Relaxed structures: YScAlN3

In YScAlN3, one N atom in 12 (next to 3 Al and 3 Sc) was replaced by C, O or S. All runs used one cell of 24 atoms, in which the atoms and the lattice relaxed.

C substituting for N (next to 3 Al and 3 Sc) in YScAlN3 (P3m1), 1 in 12, spin-polarized, relaxed in PBE (Quantum ESPRESSO):
{"group": "P3m1", "cell": {"a": 6.469, "c": 7.737}, "sites": [["Al", "1c", "2/3", "1/3", 0.9975], ["Al", "3d", 0.1722, 0.3445, 0.9888], ["C", "1a", 0, 0, 0.8566], ["N", "1b", "1/3", "2/3", 0.1354], ["N", "1c", "2/3", "1/3", 0.5147], ["N", "3d", 0.0019, 0.501, 0.8467], ["N", "3d", 0.1665, 0.333, 0.5134], ["N", "3d", 0.3382, 0.1691, 0.1395], ["Sc", "1b", "1/3", "2/3", 0.6788], ["Sc", "3d", 0.3369, 0.1684, 0.6838], ["Y", "1a", 0, 0, 0.3213], ["Y", "3d", 0.0002, 0.5001, 0.3263]]}

O substituting for N (next to 3 Al and 3 Sc) in YScAlN3 (P3m1), 1 in 12, relaxed in PBE (Quantum ESPRESSO):
{"group": "P3m1", "cell": {"a": 6.389, "c": 7.812}, "sites": [["Al", "1c", "2/3", "1/3", 0.9933], ["Al", "3d", 0.1735, 0.3469, 0.9997], ["N", "1b", "1/3", "2/3", 0.1374], ["N", "1c", "2/3", "1/3", 0.5178], ["N", "3d", 0.0021, 0.501, 0.849], ["N", "3d", 0.166, 0.3321, 0.5157], ["N", "3d", 0.3307, 0.1654, 0.1309], ["O", "1a", 0, 0, 0.8415], ["Sc", "1b", "1/3", "2/3", 0.6797], ["Sc", "3d", 0.337, 0.1685, 0.6783], ["Y", "1a", 0, 0, 0.3249], ["Y", "3d", 0.5005, 0.0009, 0.3281]]}

S substituting for N (next to 3 Al and 3 Sc) in YScAlN3 (P3m1), 1 in 12, relaxed in PBE (Quantum ESPRESSO):
{"group": "P3m1", "cell": {"a": 6.503, "c": 7.91}, "sites": [["Al", "1c", "2/3", "1/3", 0.0017], ["Al", "3d", 0.1855, 0.371, 0.998], ["N", "1b", "1/3", "2/3", 0.1375], ["N", "1c", "2/3", "1/3", 0.5141], ["N", "3d", 0.0061, 0.5031, 0.8497], ["N", "3d", 0.1664, 0.3329, 0.5129], ["N", "3d", 0.342, 0.171, 0.1421], ["S", "1a", 0, 0, 0.8604], ["Sc", "1b", "1/3", "2/3", 0.6741], ["Sc", "3d", 0.3477, 0.1738, 0.6681], ["Y", "1a", 0, 0, 0.3179], ["Y", "3d", 0.5004, 0.0008, 0.3273]]}
